CoNiPCl (P3m1)

This crystal was modelled from CoNiPBr (P3m1; itself made from CoO by substitution) by replacing Br by Cl.

We optimised the atoms and lattice with plane-wave PBE in VASP, keeping the symmetry. We then ran LDA (GPAW) on the result. For comparison we relaxed it with the machine-learned potential PET-OMat-S.

Computing times, on virtual CPUs of a shared server
Method | k-points | One run
PBE (VASP) | 12×12×5 | not given
LDA (GPAW) | 12×12×5 | 4 min on 2 CPUs
PET-OMat-S | n/a | under 1 s on 1 CPU
One run is the wall time to compute the 4-atom cell from scratch, at fixed geometry with those k-points, plus any analysis of its bands, orbitals and charges, which differs between methods.

A machine-learned potential finds that this structure, once disturbed, distorts and gains at least 123 meV per atom. The density of states is a broadened average over interpolated bands, and can be 20% or more from the value at the Fermi level itself. The orbitals' densities at the program's own Fermi level add up to more than the PBE density of states. Two such values in three are over 10% too low, and some by half. The formation energy's elemental references include orthorhombic P. The Fermi velocity is from interpolated bands, which at times puts it 10 to 20% too low. The spins were started parallel, and another order may lie lower.

The crystal is trigonal (P3m1). Its primitive cell in fractional coordinates:
a, b, c = 3.2, 3.2, 7.153 Å; α, β, γ = 90°, 90°, 120°
P 0.3333 0.6667 0.3484
Co 0.3333 0.6667 0.0445
Ni 0.6667 0.3333 0.5113
Cl 0.6667 0.3333 0.846

At 0 K, PET-OMat-S finds it unstable, with imaginary vibration in a supercell of 64 atoms (down to 112i cm⁻¹).

Formation energy (eV/atom): PBE gives −0.125, PET-OMat-S gives −0.154
Spin moment per atom (μB): PBE gives 0.48, LDA gives 0.48
Volume per atom (Å³): PBE gives 15.85, PET-OMat-S gives 15.61
Bulk modulus (GPa): PET-OMat-S gives 63
Density of states at E_F (states/eV per atom): PBE gives 0.34, LDA gives 0.48
Mean Fermi velocity (10⁵ m/s): PBE gives 3.0, LDA gives 2.3

It has no band gap in PBE, and the states at the Fermi level are mainly Co d and Ni d.